Relaxed structures: ReGe11N12O6

A second Re atom was put on Ge sites at different distances from the first, in Re-doped Ge2N2O. All runs used one cell of 30 atoms, in which the atoms and the lattice relaxed.

ReGe11N12O6 (P1), spin-polarized, relaxed in HSE06:
30
Lattice="-4.7189 -2.869 5.1198 4.7664 -2.9087 5.1407 -0.0128 5.8318 5.1608" pbc="T T T"
Ge -1.604 -0.885 2.618
Ge 1.673 -0.904 2.619
O 0.031 -1.336 3.064
Ge -3.052 -1.982 5.134
Ge 3.162 -1.982 5.143
Ge -1.616 0.89 5.158
Ge 1.702 0.863 5.176
O 0.047 1.313 5.542
N -1.957 -0.746 5.937
N 2.071 -0.75 5.954
Ge -1.62 -0.877 7.724
Ge 1.733 -0.895 7.749
Ge -3.058 2.033 7.697
Ge 3.077 2.016 7.758
O 0.046 -1.282 8.109
N -2.656 -2.164 8.515
N 2.772 -2.187 8.53
N -2.068 0.725 8.511
N -2.691 3.648 8.513
N 2.743 3.651 8.528
N 2.096 0.699 8.561
Ge -1.834 0.931 10.292
Re 1.529 1.022 10.41
O 0.084 -4.319 10.58
O -0.198 1.584 10.585
N -1.997 -0.694 11.084
N 2.099 -0.729 11.061
N -2.863 2.205 11.09
N 2.844 2.232 11.125
O 0.037 -1.253 13.207

ReGe11N12O6 (P1), spin-polarized, relaxed in PBEsol:
30
Lattice="-4.7106 -2.8662 5.1166 4.7649 -2.9129 5.1398 -0.0159 5.832 5.158" pbc="T T T"
Ge -1.589 -0.894 2.608
Ge 1.663 -0.913 2.612
O 0.034 -1.407 3.093
Ge -3.055 -1.972 5.127
Ge 3.175 -1.971 5.133
Ge -1.599 0.898 5.149
Ge 1.693 0.869 5.169
O 0.052 1.372 5.596
N -1.914 -0.757 5.915
N 2.04 -0.76 5.936
Ge -1.602 -0.883 7.715
Ge 1.725 -0.903 7.746
Ge -3.072 2.029 7.683
Ge 3.082 2.007 7.754
O 0.049 -1.352 8.147
N 2.819 -2.176 8.504
N -2.691 -2.148 8.49
N -2.021 0.743 8.485
N -2.728 3.661 8.488
N 2.786 3.669 8.499
N 2.057 0.708 8.576
Ge -1.827 0.939 10.28
Re 1.516 1.028 10.417
O 0.096 -4.261 10.626
O -0.193 1.631 10.625
N 2.059 -0.731 11.028
N -1.949 -0.704 11.06
N -2.9 2.196 11.066
N 2.846 2.219 11.094
O 0.038 -1.328 13.25

ReGe11N12O6 (P1), spin-polarized, relaxed in r2SCAN:
30
Lattice="-4.7042 -2.8578 5.1112 4.7565 -2.9044 5.1326 -0.0169 5.8183 5.1536" pbc="T T T"
Ge -1.589 -0.888 2.612
Ge 1.662 -0.91 2.612
O 0.033 -1.378 3.083
Ge -3.049 -1.97 5.124
Ge 3.165 -1.969 5.13
Ge -1.601 0.894 5.148
Ge 1.694 0.866 5.166
O 0.05 1.349 5.566
N -1.921 -0.753 5.916
N 2.042 -0.758 5.934
Ge -1.606 -0.879 7.709
Ge 1.722 -0.901 7.736
Ge -3.061 2.024 7.681
Ge 3.075 2.005 7.745
O 0.047 -1.325 8.122
N 2.801 -2.172 8.503
N -2.678 -2.145 8.488
N -2.029 0.737 8.485
N 2.059 0.705 8.544
N -2.717 3.651 8.487
N 2.766 3.654 8.5
Ge -1.825 0.94 10.273
Re 1.511 1.03 10.4
O 0.091 -4.265 10.591
O -0.208 1.636 10.601
N 2.066 -0.737 11.029
N -1.955 -0.697 11.053
N -2.895 2.192 11.061
N 2.855 2.22 11.096
O 0.037 -1.297 13.216

ReGe5N6O3 (P1), close pair, relaxed in HSE06:
30
Lattice="-4.7659 -2.8049 5.0848 4.8236 -2.8284 5.1225 0.0061 5.9102 5.2605" pbc="T T T"
Ge -1.597 -0.858 2.622
Ge 1.72 -0.802 2.654
O 0.07 -1.195 3.084
Ge -3.022 -1.915 5.147
Ge -1.516 0.86 5.077
Ge 3.206 -1.92 5.173
Ge 1.764 0.959 5.202
O 0.087 1.37 5.549
N -1.92 -0.688 5.95
N 2.153 -0.64 5.996
Re -3.281 2.253 7.531
Ge -1.599 -0.676 7.75
Ge 1.757 -0.762 7.791
Ge 2.909 2.169 7.847
O 0.067 -1.159 8.107
N 2.889 -2.041 8.45
N -2.631 -1.994 8.515
N -2.041 0.971 8.504
N 2.064 0.814 8.682
N -2.522 3.735 8.694
N 2.766 3.796 8.661
Ge -1.822 1.146 10.305
O 0.116 -4.248 10.512
Re 1.552 1.028 10.649
O -0.136 1.674 10.745
N 2.127 -0.775 10.863
N -2.088 -0.485 11.124
N -2.835 2.365 11.2
N 2.835 2.352 11.224
O -0.098 -1.096 13.081

ReGe5N6O3 (P1), close pair, relaxed in PBEsol:
30
Lattice="-4.686 -2.7896 5.0547 4.8996 -2.8597 5.2131 0.0435 5.961 5.3104" pbc="T T T"
Ge -1.53 -0.793 2.666
Ge 1.788 -0.829 2.7
O 0.115 -1.192 3.138
Ge -1.423 0.881 5.107
Ge -2.931 -1.94 5.186
Ge 3.257 -1.95 5.228
Ge 1.852 0.941 5.264
O 0.176 1.367 5.641
N -1.85 -0.679 5.964
N 2.235 -0.668 6.063
Re -3.223 2.528 7.523
Ge -1.507 -0.642 7.783
Ge 1.841 -0.738 7.877
Ge 2.959 2.172 7.917
O 0.151 -1.214 8.154
N -2.51 -2.003 8.532
N -2.046 0.97 8.508
N 3.002 -2.012 8.569
N 2.081 0.84 8.753
N -2.356 3.758 8.767
N 2.83 3.798 8.775
Ge -1.708 1.141 10.283
O -0.009 1.705 10.521
O 0.263 -4.311 10.589
Re 1.678 1.061 10.863
N 2.41 -0.7 11.018
N -1.911 -0.48 11.15
N -2.681 2.376 11.252
N 2.923 2.376 11.408
O 0.057 -0.993 13.176

ReGe5N6O3 (P1), close pair, relaxed in r2SCAN:
30
Lattice="-4.6833 -2.7892 5.0543 4.8881 -2.8571 5.2059 0.0411 5.9505 5.3024" pbc="T T T"
Ge -1.532 -0.789 2.668
Ge 1.787 -0.826 2.696
O 0.114 -1.168 3.108
Ge -1.429 0.872 5.108
Ge -2.928 -1.942 5.184
Ge 3.245 -1.949 5.223
Ge 1.852 0.937 5.26
O 0.174 1.34 5.61
N -1.863 -0.678 5.968
N 2.238 -0.666 6.061
Re -3.228 2.522 7.516
Ge -1.513 -0.649 7.78
Ge 1.836 -0.741 7.869
Ge 2.949 2.168 7.91
O 0.148 -1.201 8.125
N -2.5 -2.01 8.534
N -2.042 0.951 8.515
N 2.983 -2.016 8.57
N 2.068 0.838 8.728
N -2.355 3.762 8.763
N 2.809 3.787 8.769
Ge -1.709 1.133 10.281
O -0.021 1.696 10.499
O 0.253 -4.336 10.562
Re 1.668 1.052 10.857
N 2.405 -0.705 11.011
N -1.921 -0.483 11.147
N -2.672 2.372 11.246
N 2.911 2.376 11.4
O 0.037 -0.99 13.169

ReGe5N6O3 (P1), middle pair, spin-polarized, relaxed in HSE06:
30
Lattice="-4.7818 -2.8661 5.1429 4.837 -2.9578 5.1413 -0.0565 5.8373 5.1498" pbc="T T T"
Ge -1.626 -0.898 2.628
Ge 1.632 -0.943 2.61
O -0.002 -1.459 2.989
Ge 3.206 -2.012 5.13
Ge -3.103 -1.961 5.163
Ge 1.66 0.83 5.227
Ge -1.664 0.904 5.219
O 0.014 1.225 5.686
N 2.168 -0.761 5.977
N -2.075 -0.696 6.009
Ge 3.068 2.027 7.726
Ge -3.178 2.077 7.669
Ge 1.936 -0.944 7.769
Re -1.494 -0.966 7.867
O 0.244 -1.504 8.041
N -2.21 0.75 8.486
N 2.699 3.645 8.513
N -2.797 3.683 8.516
N -2.791 -2.208 8.574
N 2.968 -2.217 8.551
N 2.118 0.683 8.555
Ge -1.938 0.958 10.274
Re 1.491 1.025 10.387
O -0.258 1.533 10.521
O 0.077 -4.394 10.572
N 2.102 -0.72 11.038
N -2.091 -0.68 11.075
N -2.941 2.228 11.107
N 2.794 2.226 11.132
O -0.028 -1.226 13.158

ReGe5N6O3 (P1), middle pair, spin-polarized, relaxed in PBEsol:
30
Lattice="-4.7784 -2.8582 5.1468 4.8344 -2.9697 5.1347 -0.074 5.8433 5.1497" pbc="T T T"
Ge 1.62 -0.963 2.595
Ge -1.616 -0.911 2.624
O -0.003 -1.528 3.024
Ge 3.214 -2.01 5.118
Ge -3.107 -1.951 5.169
Ge 1.643 0.831 5.218
Ge -1.664 0.92 5.224
O 0.012 1.294 5.721
N 2.128 -0.781 5.96
N -2.047 -0.698 6.041
Ge 3.061 2.019 7.716
Ge -3.211 2.086 7.652
Ge 1.933 -0.96 7.767
Re -1.492 -0.969 7.889
O 0.232 -1.54 8.084
N -2.175 0.76 8.448
N 3.003 -2.225 8.533
N -2.845 3.699 8.509
N 2.724 3.66 8.483
N -2.798 -2.198 8.553
N 2.071 0.687 8.561
Ge -1.943 0.972 10.256
Re 1.46 1.044 10.373
O -0.272 1.605 10.545
O 0.081 -4.34 10.624
N -2.051 -0.685 11.048
N 2.044 -0.708 10.996
N -3.002 2.218 11.084
N 2.773 2.212 11.106
O -0.046 -1.302 13.209

ReGe5N6O3 (P1), middle pair, spin-polarized, relaxed in r2SCAN:
30
Lattice="-4.7688 -2.8498 5.1378 4.8292 -2.9599 5.1306 -0.0707 5.8229 5.1419" pbc="T T T"
Ge 1.621 -0.955 2.599
Ge -1.612 -0.9 2.626
O -0.002 -1.501 3.011
Ge 3.208 -2.005 5.116
Ge -3.102 -1.946 5.157
Ge 1.646 0.828 5.217
Ge -1.655 0.916 5.212
O 0.014 1.267 5.706
N 2.136 -0.775 5.956
N -2.042 -0.698 6.001
Ge -3.193 2.074 7.649
Ge 3.059 2.011 7.709
Ge 1.925 -0.96 7.755
Re -1.481 -0.971 7.864
O 0.249 -1.561 8.054
N 3.003 -2.209 8.525
N 2.074 0.681 8.532
N -2.185 0.761 8.457
N 2.71 3.641 8.482
N -2.832 3.688 8.495
N -2.804 -2.193 8.553
Ge -1.936 0.97 10.252
Re 1.463 1.036 10.365
O -0.278 1.598 10.531
O 0.083 -4.341 10.585
N -2.052 -0.681 11.042
N 2.061 -0.725 11
N -2.987 2.214 11.077
N 2.79 2.21 11.105
O -0.038 -1.271 13.173

ReGe5N6O3 (P1), far pair, spin-polarized, relaxed in HSE06:
30
Lattice="-4.7526 -2.8378 5.1075 4.8505 -2.9171 5.152 -0.0239 5.8801 5.2002" pbc="T T T"
Ge -1.632 -0.886 2.625
Ge 1.701 -0.919 2.589
O 0.037 -1.274 3.018
Ge 3.049 -1.978 5.14
Re -3.208 -1.821 5.206
Ge 1.74 0.885 5.19
Ge -1.556 0.951 5.155
O 0.1 1.444 5.47
N -1.864 -0.681 5.981
N 1.991 -0.749 5.983
Ge -3.049 2.057 7.728
Ge -1.566 -0.852 7.782
Ge 1.776 -0.885 7.803
Ge 3.148 2.029 7.796
O 0.093 -1.233 8.219
N -2.614 -2.166 8.522
N -2.073 0.737 8.546
N 2.831 -2.188 8.552
N 2.192 0.698 8.612
N -2.658 3.646 8.569
N 2.706 3.65 8.566
Ge -1.798 0.971 10.316
O -0.07 -4.113 10.454
Re 1.597 1.019 10.458
O -0.133 1.568 10.605
N -1.965 -0.67 11.106
N 2.199 -0.724 11.092
N -2.809 2.272 11.093
N 2.873 2.286 11.176
O 0.094 -1.159 13.213

ReGe5N6O3 (P1), far pair, spin-polarized, relaxed in PBEsol:
30
Lattice="-4.7415 -2.8341 5.1074 4.8498 -2.9285 5.1534 -0.0323 5.8929 5.2037" pbc="T T T"
Ge -1.624 -0.893 2.622
Ge 1.687 -0.926 2.578
O 0.035 -1.358 3.044
Ge 3.055 -1.969 5.13
Ge -1.544 0.971 5.146
Re -3.205 -1.807 5.209
Ge 1.73 0.893 5.189
O 0.104 1.502 5.529
N 1.96 -0.757 5.97
N -1.857 -0.686 5.961
Ge -3.062 2.062 7.723
Ge -1.548 -0.859 7.777
Ge 1.772 -0.893 7.804
Ge 3.149 2.026 7.798
O 0.099 -1.318 8.244
N -2.644 -2.154 8.508
N 2.892 -2.172 8.521
N -2.018 0.761 8.524
N 2.742 3.676 8.543
N 2.149 0.71 8.634
N -2.697 3.667 8.588
Ge -1.792 0.986 10.312
O -0.047 -4.064 10.49
Re 1.591 1.036 10.474
O -0.122 1.617 10.669
N -1.92 -0.674 11.092
N 2.154 -0.722 11.067
N -2.844 2.297 11.069
N 2.874 2.283 11.159
O 0.093 -1.24 13.264

ReGe5N6O3 (P1), far pair, spin-polarized, relaxed in r2SCAN:
30
Lattice="-4.7367 -2.8249 5.0986 4.843 -2.916 5.1444 -0.0305 5.8723 5.1955" pbc="T T T"
Ge -1.617 -0.887 2.622
Ge 1.69 -0.927 2.581
O 0.038 -1.322 3.041
Ge 3.054 -1.965 5.128
Ge -1.543 0.963 5.143
Re -3.208 -1.805 5.202
Ge 1.73 0.887 5.181
O 0.104 1.481 5.494
N 1.957 -0.759 5.962
N -1.842 -0.681 5.96
Ge -3.053 2.052 7.713
Ge -1.551 -0.851 7.767
Ge 1.767 -0.891 7.788
Ge 3.146 2.019 7.783
O 0.095 -1.282 8.224
N 2.866 -2.17 8.521
N -2.634 -2.148 8.495
N -2.031 0.754 8.521
N 2.729 3.655 8.542
N 2.154 0.704 8.595
N -2.689 3.655 8.553
Ge -1.785 0.982 10.299
O -0.067 -4.045 10.462
Re 1.59 1.034 10.45
O -0.135 1.619 10.63
N -1.923 -0.672 11.076
N 2.168 -0.729 11.062
N -2.837 2.266 11.064
N 2.893 2.28 11.152
O 0.094 -1.208 13.224
